Relaxed structures: InGaAsSb

In InGaAsSb, every As atom was replaced by N or P. Each began in the structure of InGaAsSb, and the atoms and the lattice relaxed within its symmetry.

InGaNSb (Pmm2), unstable to distortion according to a learned potential, relaxed in PBEsol (VASP):
{"group": "Pmm2", "cell": {"a": 3.286, "b": 4.223, "c": 5.971}, "sites": [["Ga", "1d", 0.5, 0.5, 0.5678], ["In", "1a", 0, 0, 0.8868], ["N", "1b", 0, 0.5, 0.7459], ["Sb", "1c", 0.5, 0, 0.2995]]}

InGaPSb (Pmm2), held on the lattice of InGaAsSb, relaxed in PBEsol (VASP):
{"group": "Pmm2", "cell": {"a": 4.287, "b": 4.327, "c": 6.125}, "sites": [["Ga", "1d", 0.5, 0.5, 0.5235], ["In", "1a", 0, 0, 0.9734], ["P", "1b", 0, 0.5, 0.7335], ["Sb", "1c", 0.5, 0, 0.2696]]}
